Relaxed structures: LiCrSi2O6

In LiCrSi2O6, the spins of the Cr atoms were started parallel, alternating in sign from one plane of Cr to the next, or absent. Indices refer to the conventional cell of the ordered crystal (C2/c). The atoms, the lattice and the sizes of the moments relaxed in each state.

LiCrSi2O6 (C2/c), spins ferromagnetic, relaxed in r2SCAN:
{"group": "C2/c", "cell": {"a": 9.575, "b": 8.604, "c": 5.286, "beta": 110.38}, "sites": [["Cr", "4e", 0, 0.408, 0.25], ["Li", "4e", 0, 0.2423, 0.75], ["O", "8f", 0.1155, 0.4148, 0.6472], ["O", "8f", 0.1311, 0.2614, 0.1716], ["O", "8f", 0.1427, 0.0009, 0.4503], ["Si", "8f", 0.2012, 0.0914, 0.2368]]}

LiCrSi2O6 (C2/c), spins ferromagnetic, relaxed in PBE:
{"group": "C2/c", "cell": {"a": 9.706, "b": 8.679, "c": 5.339, "beta": 110.68}, "sites": [["Cr", "4e", 0, 0.4067, 0.25], ["Li", "4e", 0, 0.2434, 0.75], ["O", "8f", 0.1148, 0.4145, 0.6472], ["O", "8f", 0.1306, 0.2607, 0.1745], ["O", "8f", 0.1437, 0.0035, 0.9453], ["Si", "8f", 0.2022, 0.0911, 0.2367]]}

LiCrSi2O6 (C2/c), spins ferromagnetic, relaxed in r2SCAN+rVV10:
{"group": "C2/c", "cell": {"a": 9.541, "b": 8.571, "c": 5.273, "beta": 110.28}, "sites": [["Cr", "4e", 0, 0.4087, 0.25], ["Li", "4e", 0, 0.2405, 0.75], ["O", "8f", 0.1154, 0.4143, 0.6473], ["O", "8f", 0.1317, 0.2626, 0.1704], ["O", "8f", 0.1416, 0.002, 0.4511], ["Si", "8f", 0.201, 0.0917, 0.2369]]}

LiCrSi2O6 (C2/c), spins alternating (001) planes, relaxed in r2SCAN:
{"group": "C2/c", "cell": {"a": 9.585, "b": 8.591, "c": 5.279, "beta": 110.3}, "sites": [["Cr", "4e", 0, 0.4089, 0.75], ["Li", "4e", 0, 0.2412, 0.25], ["O", "8f", 0.116, 0.414, 0.1477], ["O", "8f", 0.1308, 0.2619, 0.6714], ["O", "8f", 0.1426, 0.0006, 0.9499], ["Si", "8f", 0.201, 0.0918, 0.7366]]}

LiCrSi2O6 (C2/c), spins alternating (001) planes, relaxed in PBE:
{"group": "C2/c", "cell": {"a": 9.723, "b": 8.658, "c": 5.328, "beta": 110.58}, "sites": [["Cr", "4e", 0, 0.4082, 0.75], ["Li", "4e", 0, 0.2415, 0.25], ["O", "8f", 0.1155, 0.4134, 0.148], ["O", "8f", 0.1302, 0.2614, 0.6747], ["O", "8f", 0.1437, 0.0044, 0.4441], ["Si", "8f", 0.2021, 0.0917, 0.7364]]}

LiCrSi2O6 (C2/c), no spin, relaxed in r2SCAN:
{"group": "C2/c", "cell": {"a": 9.713, "b": 8.402, "c": 5.112, "beta": 109.44}, "sites": [["Cr", "4e", 0, 0.4268, 0.25], ["Li", "4e", 0, 0.2251, 0.75], ["O", "8f", 0.1197, 0.4033, 0.653], ["O", "8f", 0.1282, 0.2709, 0.1753], ["O", "8f", 0.1421, 0.0078, 0.9385], ["Si", "8f", 0.2008, 0.099, 0.2346]]}

LiCrSi2O6 (C2/c), no spin, relaxed in PBE:
{"group": "C2/c", "cell": {"a": 9.863, "b": 8.476, "c": 5.154, "beta": 109.77}, "sites": [["Cr", "4e", 0, 0.4259, 0.25], ["Li", "4e", 0, 0.2256, 0.75], ["O", "8f", 0.1192, 0.4032, 0.6545], ["O", "8f", 0.1276, 0.2697, 0.1794], ["O", "8f", 0.1435, 0.0145, 0.9289], ["Si", "8f", 0.2018, 0.0988, 0.2328]]}

LiCrSi2O6 (C2/c), no spin, relaxed in r2SCAN+rVV10:
{"group": "C2/c", "cell": {"a": 9.674, "b": 8.372, "c": 5.096, "beta": 109.25}, "sites": [["Cr", "4e", 0, 0.4278, 0.25], ["Li", "4e", 0, 0.2235, 0.75], ["O", "8f", 0.1197, 0.4025, 0.6523], ["O", "8f", 0.1286, 0.2722, 0.1731], ["O", "8f", 0.1408, 0.0051, 0.9422], ["Si", "8f", 0.2005, 0.0996, 0.2358]]}
